Relaxed structures: AgInS2

In AgInS2, one In atom in 8 was replaced by Na, Ru or Ta. All runs used one cell of 32 atoms, in which the atoms and the lattice relaxed.

Na substituting for In in AgInS2 (I-42d), 1 in 8, relaxed in r2SCAN:
{"group": "I-4", "cell": {"a": 8.25, "c": 23.192}, "sites": [["Ag", "4e", 0, 0, 0.2571], ["Ag", "4f", 0, 0.5, 0.5036], ["Ag", "8g", 0.2486, 0.749, 0.8735], ["In", "2a", 0, 0, 0], ["In", "2c", 0, 0.5, 0.25], ["In", "2d", 0, 0.5, 0.75], ["In", "8g", 0.2384, 0.2525, 0.8749], ["Na", "2b", 0, 0, 0.5], ["S", "8g", 0.0012, 0.247, 0.8082], ["S", "8g", 0.0019, 0.7398, 0.5679], ["S", "8g", 0.0054, 0.7546, 0.0627], ["S", "8g", 0.0092, 0.2601, 0.3147]]}

Na substituting for In in AgInS2 (I-42d), 1 in 8, relaxed in PBEsol:
{"group": "I-4", "cell": {"a": 8.135, "c": 23.129}, "sites": [["Ag", "4e", 0, 0, 0.2568], ["Ag", "4f", 0, 0.5, 0.5025], ["Ag", "8g", 0.2473, 0.7507, 0.8734], ["In", "2a", 0, 0, 0], ["In", "2c", 0, 0.5, 0.25], ["In", "2d", 0, 0.5, 0.75], ["In", "8g", 0.2387, 0.2536, 0.875], ["Na", "2b", 0, 0, 0.5], ["S", "8g", 0.0016, 0.7563, 0.8083], ["S", "8g", 0.0022, 0.2631, 0.5676], ["S", "8g", 0.0026, 0.751, 0.0627], ["S", "8g", 0.0051, 0.2567, 0.3148]]}

Na substituting for In in AgInS2 (I-42d), 1 in 8, relaxed in r2SCAN+rVV10:
{"group": "I-4", "cell": {"a": 8.2, "c": 23.102}, "sites": [["Ag", "4e", 0, 0, 0.2577], ["Ag", "4f", 0, 0.5, 0.5029], ["Ag", "8g", 0.2478, 0.7491, 0.8732], ["In", "2a", 0, 0, 0], ["In", "2c", 0, 0.5, 0.25], ["In", "2d", 0, 0.5, 0.75], ["In", "8g", 0.238, 0.2529, 0.8751], ["Na", "2b", 0, 0, 0.5], ["S", "8g", 0.0007, 0.2459, 0.8081], ["S", "8g", 0.0009, 0.7399, 0.5674], ["S", "8g", 0.0045, 0.7541, 0.0628], ["S", "8g", 0.0089, 0.26, 0.3149]]}

Ru substituting for In in AgInS2 (I-42d), 1 in 8, relaxed in r2SCAN:
{"group": "I-4", "cell": {"a": 8.292, "c": 22.463}, "sites": [["Ag", "4e", 0, 0, 0.2464], ["Ag", "4f", 0, 0.5, 0.5048], ["Ag", "8g", 0.2394, 0.2486, 0.6221], ["In", "2a", 0, 0, 0], ["In", "2c", 0, 0.5, 0.25], ["In", "2d", 0, 0.5, 0.75], ["In", "8g", 0.2456, 0.2476, 0.377], ["Ru", "2b", 0, 0, 0.5], ["S", "8g", 0.0032, 0.7527, 0.0618], ["S", "8g", 0.0036, 0.2524, 0.3121], ["S", "8g", 0.0045, 0.259, 0.8156], ["S", "8g", 0.0061, 0.7734, 0.5557]]}

Ru substituting for In in AgInS2 (I-42d), 1 in 8, relaxed in PBEsol:
{"group": "I-4", "cell": {"a": 8.15, "c": 22.514}, "sites": [["Ag", "4e", 0, 0, 0.2466], ["Ag", "4f", 0, 0.5, 0.5051], ["Ag", "8g", 0.2412, 0.2476, 0.6222], ["In", "2a", 0, 0, 0], ["In", "2c", 0, 0.5, 0.25], ["In", "2d", 0, 0.5, 0.75], ["In", "8g", 0.2461, 0.7532, 0.6229], ["Ru", "2b", 0, 0, 0.5], ["S", "8g", 0.0004, 0.7448, 0.8155], ["S", "8g", 0.0006, 0.7487, 0.0616], ["S", "8g", 0.0008, 0.2486, 0.3121], ["S", "8g", 0.0009, 0.7722, 0.5555]]}

Ru substituting for In in AgInS2 (I-42d), 1 in 8, relaxed in r2SCAN+rVV10:
{"group": "I-4", "cell": {"a": 8.249, "c": 22.339}, "sites": [["Ag", "4e", 0, 0, 0.2461], ["Ag", "4f", 0, 0.5, 0.5052], ["Ag", "8g", 0.239, 0.2483, 0.6219], ["In", "2a", 0, 0, 0], ["In", "2c", 0, 0.5, 0.25], ["In", "2d", 0, 0.5, 0.75], ["In", "8g", 0.2456, 0.2478, 0.377], ["Ru", "2b", 0, 0, 0.5], ["S", "8g", 0.0023, 0.7517, 0.0618], ["S", "8g", 0.003, 0.2516, 0.3121], ["S", "8g", 0.0036, 0.2584, 0.8157], ["S", "8g", 0.0059, 0.7728, 0.5558]]}

Ta substituting for In in AgInS2 (I-42d), 1 in 8, spin-polarized, relaxed in r2SCAN:
{"group": "I-4", "cell": {"a": 8.3, "c": 22.789}, "sites": [["Ag", "4e", 0, 0, 0.2486], ["Ag", "4f", 0, 0.5, 0.501], ["Ag", "8g", 0.2442, 0.2452, 0.6228], ["In", "2a", 0, 0, 0], ["In", "2c", 0, 0.5, 0.25], ["In", "2d", 0, 0.5, 0.75], ["In", "8g", 0.248, 0.7516, 0.1257], ["S", "8g", 0.0002, 0.7428, 0.8138], ["S", "8g", 0.0044, 0.7548, 0.0622], ["S", "8g", 0.006, 0.2543, 0.3121], ["S", "8g", 0.01, 0.7659, 0.5594], ["Ta", "2b", 0, 0, 0.5]]}

Ta substituting for In in AgInS2 (I-42d), 1 in 8, spin-polarized, relaxed in PBEsol:
{"group": "I-4", "cell": {"a": 8.168, "c": 22.852}, "sites": [["Ag", "4e", 0, 0, 0.2474], ["Ag", "4f", 0, 0.5, 0.5003], ["Ag", "8g", 0.2423, 0.7561, 0.3772], ["In", "2a", 0, 0, 0], ["In", "2c", 0, 0.5, 0.25], ["In", "2d", 0, 0.5, 0.75], ["In", "8g", 0.2467, 0.7522, 0.1262], ["S", "8g", 0.0002, 0.7513, 0.062], ["S", "8g", 0.003, 0.2492, 0.3118], ["S", "8g", 0.0061, 0.7658, 0.5583], ["S", "8g", 0.0066, 0.7456, 0.8143], ["Ta", "2b", 0, 0, 0.5]]}

Ta substituting for In in AgInS2 (I-42d), 1 in 8, spin-polarized, relaxed in r2SCAN+rVV10:
{"group": "I-4", "cell": {"a": 8.253, "c": 22.686}, "sites": [["Ag", "4e", 0, 0, 0.2484], ["Ag", "4f", 0, 0.5, 0.5014], ["Ag", "8g", 0.243, 0.2442, 0.6222], ["In", "2a", 0, 0, 0], ["In", "2c", 0, 0.5, 0.25], ["In", "2d", 0, 0.5, 0.75], ["In", "8g", 0.2472, 0.7523, 0.126], ["S", "8g", 0.0022, 0.7435, 0.8138], ["S", "8g", 0.0036, 0.754, 0.0622], ["S", "8g", 0.0055, 0.2536, 0.3121], ["S", "8g", 0.0106, 0.7649, 0.5594], ["Ta", "2b", 0, 0, 0.5]]}
